Relaxed structures: SiS2

In SiS2, one Si atom in 16 (site 1 of 2) was replaced by Al or Ge. All runs used one cell of 48 atoms, in which the atoms and the lattice relaxed.

SiS2 (C2), relaxed in r2SCAN:
{"group": "C2", "cell": {"a": 18.679, "b": 5.191, "c": 5.592, "beta": 107.39}, "sites": [["S", "2a", 0, 0.5215, 0], ["S", "2b", 0, 0.9786, 0.5], ["S", "4c", 0.1218, 0.4871, 0.6003], ["S", "4c", 0.1219, 0.0129, 0.1431], ["S", "4c", 0.2499, 0.9999, 0.738], ["Si", "4c", 0.0622, 0.75, 0.3121], ["Si", "4c", 0.1886, 0.25, 0.4385]]}

SiS2 (started in C2), relaxed in PBEsol (doubtful: it relaxed to a cell whose proportions differ from the given one's by over 8%):
{"group": "I2_12_12_1", "cell": {"a": 5.192, "b": 5.548, "c": 17.492}, "sites": [["S", "4a", 0.2346, 0.5, 0.75], ["S", "4b", 0.25, 0.4933, 0], ["S", "8d", 0.2372, 0.0155, 0.1281], ["Si", "4c", 0, 0.25, 0.0612], ["Si", "4c", 0, 0.25, 0.8125]]}

Al substituting for Si (site 1 of 2) in SiS2 (C2), 1 in 16, relaxed in r2SCAN:
48
Lattice="-2.5857 -2.783 -8.9758 -10.3582 0.0252 -0.0037 -5.2065 11.1859 -0.007" pbc="T T T"
S -14.244 0.108 -8.973
S -9.062 0.083 -8.963
S -6.464 2.741 -8.975
S -11.649 2.759 -8.975
Si -12.952 1.439 -7.873
Si -7.76 1.416 -7.873
Al -12.973 7.016 -7.91
Si -7.796 7.003 -7.878
S -6.536 0.138 -6.673
S -11.725 0.159 -6.68
S -14.173 2.718 -6.67
S -8.986 2.707 -6.69
S -6.578 5.711 -6.689
S -9.015 8.281 -6.675
S -11.663 5.7 -6.638
S -14.279 8.322 -6.629
Si -10.351 1.434 -5.618
Si -5.179 1.416 -5.598
Si -15.588 7.042 -5.6
Si -10.364 6.973 -5.585
S -9.173 0.014 -4.53
S -3.997 0.018 -4.478
S -11.522 2.826 -4.491
S -6.37 2.802 -4.48
S -14.388 5.633 -4.5
S -11.558 8.4 -4.492
S -6.463 8.363 -4.454
S -9.138 5.652 -4.411
Si -10.339 4.217 -3.37
Si -5.183 4.202 -3.37
Si -15.592 9.815 -3.443
Si -10.395 9.807 -3.378
S -14.246 8.532 -2.368
S -6.559 -0.111 -2.29
S -1.334 -0.093 -2.341
S -8.997 2.926 -2.286
S -3.821 2.921 -2.304
S -11.72 5.487 -2.31
S -6.532 5.474 -2.276
S -9.033 8.549 -2.273
Si -7.768 4.2 -1.089
Si -2.59 4.193 -1.105
Si -13.002 9.759 -1.137
Si -7.786 9.865 -1.123
S -3.798 0.028 -0.062
S -11.78 8.403 -0.088
S -6.503 8.482 -0.041
S -14.281 11.126 -0.035

Al substituting for Si (site 1 of 2) in SiS2 (C2), 1 in 16, relaxed in PBEsol (doubtful: it relaxed to a cell whose proportions differ from the given one's by over 8%):
48
Lattice="-2.5776 -2.7558 -8.8237 -10.3345 0.0348 -0.0041 -5.2052 11.0924 -0.0075" pbc="T T T"
S -14.214 0.088 -8.821
S -9.044 0.061 -8.81
S -11.621 2.776 -8.823
S -6.446 2.755 -8.821
Al -12.951 6.967 -7.783
Si -12.922 1.437 -7.742
Si -7.743 1.413 -7.742
Si -7.787 6.949 -7.747
S -11.697 0.133 -6.568
S -6.522 0.108 -6.561
S -14.139 2.741 -6.557
S -8.967 2.728 -6.579
S -6.568 5.634 -6.579
S -9.007 8.251 -6.564
S -11.642 5.621 -6.536
S -14.255 8.304 -6.523
Si -10.327 1.431 -5.528
Si -5.167 1.408 -5.507
Si -10.353 6.921 -5.496
Si -15.558 6.997 -5.512
S -9.116 0.025 -4.456
S -3.954 0.021 -4.401
S -11.532 2.811 -4.416
S -6.391 2.782 -4.405
S -14.324 5.6 -4.429
S -11.579 8.335 -4.419
S -6.491 8.29 -4.379
S -9.09 5.619 -4.334
Si -15.567 9.743 -3.385
Si -10.318 4.191 -3.31
Si -5.171 4.17 -3.311
Si -10.384 9.73 -3.315
S -1.328 -0.057 -2.302
S -3.818 2.864 -2.263
S -11.694 5.484 -2.271
S -14.228 8.436 -2.329
S -6.541 -0.071 -2.243
S -8.981 2.876 -2.247
S -6.516 5.466 -2.238
S -9.028 8.449 -2.227
Si -7.753 4.171 -1.068
Si -2.587 4.158 -1.084
Si -12.982 9.683 -1.114
Si -7.78 9.787 -1.101
S -3.788 0.069 -0.057
S -11.766 8.303 -0.082
S -6.5 8.384 -0.044
S -14.257 11.072 -0.037

Ge substituting for Si (site 1 of 2) in SiS2 (C2), 1 in 16, relaxed in r2SCAN:
48
Lattice="-2.601 -2.8027 -8.9389 -10.4069 0.0027 0 -5.2064 11.1963 0.0058" pbc="T T T"
S -14.312 0.068 -8.931
S -9.104 0.065 -8.928
S -11.709 2.727 -8.932
Si -13.013 1.401 -7.836
Si -7.802 1.4 -7.841
Ge -13.006 6.993 -7.843
Si -7.81 6.992 -7.84
S -6.567 0.124 -6.65
S -9.038 2.682 -6.657
S -11.778 0.125 -6.647
S -14.242 2.682 -6.641
S -11.718 5.677 -6.588
S -6.589 5.71 -6.64
S -14.301 8.3 -6.592
S -9.032 8.269 -6.636
Si -10.405 1.405 -5.59
Si -5.202 1.399 -5.579
Si -15.645 6.992 -5.559
Si -10.384 6.993 -5.552
S -9.222 -0.004 -4.493
S -4.018 0.002 -4.463
S -11.583 2.802 -4.468
S -6.385 2.795 -4.464
S -14.436 5.601 -4.462
S -11.581 8.394 -4.454
S -6.426 8.397 -4.462
S -9.198 5.597 -4.436
Si -15.623 9.8 -3.381
Si -10.401 4.196 -3.346
Si -5.206 4.195 -3.348
Si -10.41 9.803 -3.342
S -6.577 -0.123 -2.279
S -1.351 -0.105 -2.323
S -9.039 2.918 -2.275
S -3.835 2.92 -2.288
S -11.779 5.47 -2.291
S -6.568 5.47 -2.272
S -14.265 8.521 -2.321
S -9.04 8.532 -2.272
Si -7.805 4.196 -1.084
Si -2.602 4.195 -1.094
Si -13.038 9.784 -1.117
Si -7.782 9.819 -1.118
S -3.901 5.528 -0.001
S -11.773 8.421 -0.044
S -6.503 8.476 -0.014
S -14.32 11.121 -0.007
S -9.043 11.18 -0.039

Ge substituting for Si (site 1 of 2) in SiS2 (C2), 1 in 16, relaxed in PBEsol (doubtful: it relaxed to a cell whose proportions differ from the given one's by over 8%):
48
Lattice="-2.5997 -2.7702 -8.7745 -10.4016 0.0038 -0.0004 -5.205 11.0919 -0.0019" pbc="T T T"
S -14.305 0.04 -8.773
S -9.1 0.039 -8.765
Si -13.008 1.394 -7.703
Si -7.796 1.393 -7.704
Ge -13.003 6.934 -7.714
Si -7.807 6.932 -7.706
S -11.773 0.1 -6.529
S -6.567 0.095 -6.527
S -14.234 2.694 -6.524
S -9.03 2.695 -6.536
S -11.713 5.604 -6.47
S -6.588 5.629 -6.524
S -9.026 8.23 -6.518
S -14.296 8.262 -6.474
Si -10.397 1.396 -5.496
Si -5.201 1.392 -5.484
Si -15.638 6.932 -5.469
Si -10.376 6.933 -5.456
S -9.181 0.001 -4.414
S -3.99 0.007 -4.382
S -11.608 2.779 -4.387
S -6.419 2.772 -4.383
S -9.163 5.549 -4.351
S -14.404 5.554 -4.38
S -11.61 8.317 -4.376
S -6.452 8.324 -4.384
Si -10.394 4.159 -3.277
Si -5.204 4.155 -3.281
Si -15.612 9.714 -3.32
Si -10.407 9.715 -3.279
S -1.35 -0.069 -2.281
S -11.772 5.456 -2.251
S -14.254 8.408 -2.292
S -6.574 -0.084 -2.237
S -9.034 2.854 -2.235
S -3.831 2.858 -2.247
S -6.567 5.454 -2.235
S -9.039 8.421 -2.234
Si -7.803 4.156 -1.064
Si -2.6 4.156 -1.073
Si -13.032 9.695 -1.104
Si -7.78 9.73 -1.102
S -3.837 0.019 -0.05
S -11.77 8.308 -0.06
S -9.106 5.511 -0.001
S -3.897 5.51 -0.005
S -6.501 8.366 -0.024
S -14.314 11.05 -0.015
